Ba2MgCdGa6 (C222)

This crystal was built from BaMgIn3 (I-4m2) by replacing In by Ga, then replacing 50% of the Mg by Cd in an ordered pattern.

How was it computed?
The geometry is from r2SCAN (our DFT code, 500 eV cutoff) under symmetry constraints. Values from the hybrid HSE06 (our DFT code), PBEsol (our DFT code) and the machine-learned potential PET-OMAD-S follow a separate relaxation.

Computing times, on virtual CPUs of a shared AMD EPYC server
Method | k-points | One run
r2SCAN (our DFT code) | 5×5×5 | 86 s on 1 CPU
PBEsol (our DFT code) | 5×5×5 | 63 s on 1 CPU
MS2 (GPAW) | 5×5×5 | not given
OFR2 (VASP) | 5×5×5 | not given
HSE06 (our DFT code) | 5×5×5 | 57 s on 6 CPUs
PET-OMAD-S | n/a | under 1 s on 1 CPU
One run is the wall time to compute the 10-atom cell from scratch, at fixed geometry with those k-points, plus any analysis of its bands, orbitals and charges, which differs between methods.

HSE06 tends to make a metal's bands too wide and its moments too large, so a GGA is often nearer to measurement. The density of states is a broadened average over interpolated bands, and can be 20% or more from the value at the Fermi level itself.

Where are the atoms?
The crystal is orthorhombic, C222 (No. 21), with a = 6.446 Å, b = 11.382 Å, c = 6.448 Å. Its sites are Cd 2c (0, 1/2, 1/2); Mg 2a (0, 0, 0); Ga 2d (0, 0, 1/2), 2b (0, 1/2, 0), 8l (0.250, 0.1349, 0.250); Ba 4k (1/4, 1/4, 0.748).

What is known of its stability?
At 0 K, r2SCAN finds no imaginary vibration at the zone centre.

What does the calculation predict?
Formation energy (eV/atom): r2SCAN gives −0.451, HSE06 gives −0.426, PBEsol gives −0.423, PET-OMAD-S gives −0.401
Volume per atom (Å³): r2SCAN gives 23.65, HSE06 gives 23.90, PBEsol gives 22.94, PET-OMAD-S gives 23.04
Bulk modulus (GPa): HSE06 gives 47, PBEsol gives 50, PET-OMAD-S gives 45
Density of states within 0.4 eV of E_F (states/eV per atom): r2SCAN gives 0.32, HSE06 gives 0.29, PBEsol gives 0.35
Shear modulus (GPa): PBEsol gives 32, PET-OMAD-S gives 26
Debye temperature from elasticity (K): PBEsol gives 267, PET-OMAD-S gives 241

It has no band gap in r2SCAN. It has none in HSE06 either.